Relaxed structures: La3Ni2Ge2

Films of La3Ni2Ge2 were cut with (010) or (100) faces. Each has the bulk's composition, and bare surfaces. Indices refer to the conventional cell of the ordered crystal (Immm). The in-plane lattice was held at the bulk's, and all atoms relaxed.

The (010) surface of La3Ni2Ge2 (Immm), 8.6 Å film, relaxed in r2SCAN:
28
Lattice="17.6438 0 0 0 4.3184 0 0 0 19.4357" pbc="T T F"
La 4.94 0 6.234
La 12.704 0 6.234
La 8.822 2.159 6.263
Ge 2.077 0 7.212
Ge 15.567 0 7.212
Ni 1.181 2.159 7.5
Ni 16.463 2.159 7.5
Ni 7.554 0 7.738
Ni 10.09 0 7.738
Ge 6.195 2.159 7.839
Ge 11.449 2.159 7.839
La 3.113 2.159 9.218
La 14.531 2.159 9.218
La 0 0 9.628
La 8.822 2.159 9.808
La 5.709 0 10.217
La 11.934 0 10.217
Ge 2.627 0 11.596
Ge 15.017 0 11.596
Ni 1.268 2.159 11.698
Ni 16.376 2.159 11.698
Ni 7.641 0 11.936
Ni 10.003 0 11.936
Ge 6.745 2.159 12.224
Ge 10.899 2.159 12.224
La 0 0 13.172
La 3.882 2.159 13.202
La 13.762 2.159 13.202

The (010) surface of La3Ni2Ge2 (Immm), 8.6 Å film, relaxed in PBEsol:
28
Lattice="17.4513 0 0 0 4.2582 0 0 0 19.4357" pbc="T T F"
La 4.919 0 6.278
La 12.532 0 6.278
La 8.726 2.129 6.303
Ge 2.061 0 7.226
Ge 15.391 0 7.226
Ni 1.166 2.129 7.524
Ni 16.285 2.129 7.524
Ni 7.472 0 7.781
Ni 9.98 0 7.781
Ge 6.139 2.129 7.899
Ge 11.312 2.129 7.899
La 3.118 2.129 9.221
La 14.333 2.129 9.221
La 0 0 9.615
La 8.726 2.129 9.821
La 5.607 0 10.215
La 11.844 0 10.215
Ge 2.587 0 11.536
Ge 14.865 0 11.536
Ni 1.254 2.129 11.654
Ni 16.197 2.129 11.654
Ni 7.559 0 11.912
Ni 9.892 0 11.912
Ge 6.665 2.129 12.21
Ge 10.786 2.129 12.21
La 0 0 13.133
La 3.807 2.129 13.157
La 13.645 2.129 13.157

The (010) surface of La3Ni2Ge2 (Immm), 8.6 Å film, relaxed in r2SCAN+rVV10:
28
Lattice="17.5493 0 0 0 4.298 0 0 0 19.4357" pbc="T T F"
La 4.91 0 6.231
La 12.64 0 6.231
La 8.775 2.149 6.261
Ge 2.056 0 7.216
Ge 15.493 0 7.216
Ni 1.171 2.149 7.506
Ni 16.378 2.149 7.506
Ni 7.513 0 7.746
Ni 10.036 0 7.746
Ge 6.159 2.149 7.848
Ge 11.391 2.149 7.848
La 3.11 2.149 9.224
La 14.44 2.149 9.224
La 0 0 9.639
La 8.775 2.149 9.797
La 5.665 0 10.212
La 11.884 0 10.212
Ge 2.616 0 11.588
Ge 14.933 0 11.588
Ni 1.261 2.149 11.69
Ni 16.288 2.149 11.69
Ni 7.604 0 11.93
Ni 9.946 0 11.93
Ge 6.718 2.149 12.219
Ge 10.831 2.149 12.219
La 0 0 13.175
La 3.865 2.149 13.205
La 13.684 2.149 13.205

The (100) surface of La3Ni2Ge2 (Immm), 8.5 Å film, relaxed in r2SCAN:
28
Lattice="17.6438 0 0 0 4.3561 0 0 0 19.3818" pbc="T T F"
La 2.98 0 6.409
La 14.664 0 6.409
Ge 6.414 0 6.577
Ge 11.23 0 6.577
La 8.822 2.178 6.594
Ni 1.139 2.178 6.687
Ni 16.505 2.178 6.687
La 0 0 8.536
Ge 2.483 2.178 8.618
La 5.652 2.178 8.573
La 11.992 2.178 8.573
Ge 15.161 2.178 8.618
Ni 7.658 0 8.673
Ni 9.986 0 8.673
Ni 1.164 2.178 10.709
Ni 16.48 2.178 10.709
La 3.17 0 10.809
Ge 6.339 0 10.764
Ge 11.304 0 10.764
La 14.474 0 10.809
La 8.822 2.178 10.846
Ni 7.683 0 12.695
Ni 9.961 0 12.695
La 0 0 12.788
Ge 2.408 2.178 12.805
Ge 15.236 2.178 12.805
La 5.842 2.178 12.973
La 11.802 2.178 12.973

The (100) surface of La3Ni2Ge2 (Immm), 8.5 Å film, relaxed in PBEsol:
28
Lattice="17.4513 0 0 0 4.288 0 0 0 19.3818" pbc="T T F"
La 2.974 0 6.453
La 14.477 0 6.453
Ge 6.308 0 6.577
Ge 11.143 0 6.577
Ni 1.14 2.144 6.705
La 8.726 2.144 6.736
Ni 16.312 2.144 6.705
La 0 0 8.526
Ge 2.46 2.144 8.638
La 5.577 2.144 8.592
La 11.874 2.144 8.592
Ge 14.991 2.144 8.638
Ni 7.556 0 8.665
Ni 9.896 0 8.665
Ge 6.266 0 10.744
Ge 11.186 0 10.744
Ni 1.17 2.144 10.717
Ni 16.281 2.144 10.717
La 3.148 0 10.789
La 14.303 0 10.789
La 8.726 2.144 10.856
La 0 0 12.646
Ni 7.586 0 12.676
Ni 9.865 0 12.676
Ge 2.417 2.144 12.805
Ge 15.034 2.144 12.805
La 5.751 2.144 12.929
La 11.7 2.144 12.929

The (100) surface of La3Ni2Ge2 (Immm), 8.5 Å film, relaxed in r2SCAN+rVV10:
28
Lattice="17.5493 0 0 0 4.3377 0 0 0 19.3818" pbc="T T F"
La 2.967 0 6.408
La 14.583 0 6.408
Ge 6.367 0 6.573
Ge 11.183 0 6.573
La 8.775 2.169 6.601
Ni 1.135 2.169 6.696
Ni 16.415 2.169 6.696
La 0 0 8.55
Ge 2.469 2.169 8.626
La 5.617 2.169 8.577
La 11.932 2.169 8.577
Ge 15.081 2.169 8.626
Ni 7.613 0 8.665
Ni 9.936 0 8.665
Ni 1.161 2.169 10.716
Ni 16.388 2.169 10.716
La 3.158 0 10.805
Ge 6.306 0 10.756
Ge 11.243 0 10.756
La 14.391 0 10.805
La 8.775 2.169 10.832
Ni 7.64 0 12.686
Ni 9.909 0 12.686
La 0 0 12.781
Ge 2.408 2.169 12.809
Ge 15.141 2.169 12.809
La 5.808 2.169 12.974
La 11.741 2.169 12.974
